Relaxed structures: Mg4SnSiO8

In Mg4SnSiO8, every Sn atom was replaced by Ge or Pb. Each began in the structure of Mg4SnSiO8, and the atoms and the lattice relaxed within its symmetry.

Mg4SnSiO8 (P3m1), relaxed in TPSS (VASP):
{"group": "P3m1", "cell": {"a": 6.056, "c": 5.054}, "sites": [["Mg", "1b", "1/3", "2/3", 0.9668], ["Mg", "3d", 0.3253, 0.1627, 0.5089], ["O", "1a", 0, 0, 0.7439], ["O", "1c", "2/3", "1/3", 0.3361], ["O", "3d", 0.143, 0.2859, 0.2156], ["O", "3d", 0.5039, 0.0079, 0.7506], ["Si", "1a", 0, 0, 0.0717], ["Sn", "1c", "2/3", "1/3", 0.9563]]}

Mg4SnSiO8 (P3m1), relaxed in LDA (SIESTA):
{"group": "P3m1", "cell": {"a": 5.962, "c": 5.0}, "sites": [["Mg", "1b", "1/3", "2/3", 0.9723], ["Mg", "3d", 0.3248, 0.1624, 0.5087], ["O", "1a", 0, 0, 0.7418], ["O", "1c", "2/3", "1/3", 0.3364], ["O", "3d", 0.1439, 0.2878, 0.2153], ["O", "3d", 0.5034, 0.0069, 0.75], ["Si", "1a", 0, 0, 0.07], ["Sn", "1c", "2/3", "1/3", 0.9574]]}

Mg4GeSiO8 (P3m1), relaxed in r2SCAN (our DFT code):
{"group": "P3m1", "cell": {"a": 5.968, "c": 4.858}, "sites": [["Ge", "1c", "2/3", "1/3", 0.9363], ["Mg", "1b", "1/3", "2/3", 0.9922], ["Mg", "3d", 0.3298, 0.1649, 0.5026], ["O", "1a", 0, 0, 0.7386], ["O", "1c", "2/3", "1/3", 0.2907], ["O", "3d", 0.1441, 0.2881, 0.221], ["O", "3d", 0.5143, 0.0285, 0.7661], ["Si", "1a", 0, 0, 0.0729]]}

Mg4GeSiO8 (P3m1), relaxed in TPSS (VASP):
{"group": "P3m1", "cell": {"a": 5.996, "c": 4.892}, "sites": [["Ge", "1c", "2/3", "1/3", 0.9382], ["Mg", "1b", "1/3", "2/3", 0.9919], ["Mg", "3d", 0.3297, 0.1649, 0.5029], ["O", "1a", 0, 0, 0.737], ["O", "1c", "2/3", "1/3", 0.2938], ["O", "3d", 0.1445, 0.289, 0.2204], ["O", "3d", 0.5137, 0.0275, 0.7659], ["Si", "1a", 0, 0, 0.0716]]}

Mg4PbSiO8 (P3m1), unstable to distortion according to a learned potential, relaxed in TPSS (VASP):
{"group": "P3m1", "cell": {"a": 6.09, "c": 5.119}, "sites": [["Mg", "1b", "1/3", "2/3", 0.9614], ["Mg", "3d", 0.3232, 0.1616, 0.5118], ["O", "1a", 0, 0, 0.7475], ["O", "1c", "2/3", "1/3", 0.3543], ["O", "3d", 0.0013, 0.5006, 0.7406], ["O", "3d", 0.1423, 0.2846, 0.2143], ["Pb", "1c", "2/3", "1/3", 0.9643], ["Si", "1a", 0, 0, 0.0726]]}

Mg4PbSiO8 (P3m1), unstable to distortion according to a learned potential, relaxed in LDA (SIESTA):
{"group": "P3m1", "cell": {"a": 5.992, "c": 5.064}, "sites": [["Mg", "1b", "1/3", "2/3", 0.9686], ["Mg", "3d", 0.3224, 0.1612, 0.5114], ["O", "1a", 0, 0, 0.7449], ["O", "1c", "2/3", "1/3", 0.3552], ["O", "3d", 0.0029, 0.5015, 0.74], ["O", "3d", 0.1433, 0.2866, 0.2139], ["Pb", "1c", "2/3", "1/3", 0.9652], ["Si", "1a", 0, 0, 0.0705]]}

Mg4GeSiO8 (P3m1), held on the lattice of Mg4SnSiO8, relaxed in r2SCAN (our DFT code):
{"group": "P3m1", "cell": {"a": 6.024, "c": 5.016}, "sites": [["Ge", "1c", "2/3", "1/3", 0.9364], ["Mg", "1b", "1/3", "2/3", 0.989], ["Mg", "3d", 0.3303, 0.1651, 0.5025], ["O", "1a", 0, 0, 0.7461], ["O", "1c", "2/3", "1/3", 0.2843], ["O", "3d", 0.1427, 0.2855, 0.2212], ["O", "3d", 0.516, 0.0319, 0.7663], ["Si", "1a", 0, 0, 0.0742]]}

Mg4GeSiO8 (P3m1), held on the lattice of Mg4SnSiO8, relaxed in PBEsol (our DFT code):
{"group": "P3m1", "cell": {"a": 6.031, "c": 5.026}, "sites": [["Ge", "1c", "2/3", "1/3", 0.9373], ["Mg", "1b", "1/3", "2/3", 0.9898], ["Mg", "3d", 0.3302, 0.1651, 0.5026], ["O", "1a", 0, 0, 0.7443], ["O", "1c", "2/3", "1/3", 0.2862], ["O", "3d", 0.1433, 0.2866, 0.2209], ["O", "3d", 0.5154, 0.0309, 0.7663], ["Si", "1a", 0, 0, 0.0732]]}

Mg4GeSiO8 (P3m1), held on the lattice of Mg4SnSiO8, relaxed in TPSS (VASP):
{"group": "P3m1", "cell": {"a": 6.056, "c": 5.054}, "sites": [["Ge", "1c", "2/3", "1/3", 0.9389], ["Mg", "1b", "1/3", "2/3", 0.9879], ["Mg", "3d", 0.3302, 0.1651, 0.5029], ["O", "1a", 0, 0, 0.7443], ["O", "1c", "2/3", "1/3", 0.2878], ["O", "3d", 0.1431, 0.2862, 0.2202], ["O", "3d", 0.5156, 0.0311, 0.7664], ["Si", "1a", 0, 0, 0.0727]]}

Mg4GeSiO8 (P3m1), held on the lattice of Mg4SnSiO8, relaxed in LDA (SIESTA):
{"group": "P3m1", "cell": {"a": 5.962, "c": 5.0}, "sites": [["Ge", "1c", "2/3", "1/3", 0.9405], ["Mg", "1b", "1/3", "2/3", 0.9907], ["Mg", "3d", 0.3298, 0.1649, 0.5029], ["O", "1a", 0, 0, 0.7419], ["O", "1c", "2/3", "1/3", 0.2908], ["O", "3d", 0.144, 0.288, 0.22], ["O", "3d", 0.5143, 0.0286, 0.7655], ["Si", "1a", 0, 0, 0.0709]]}
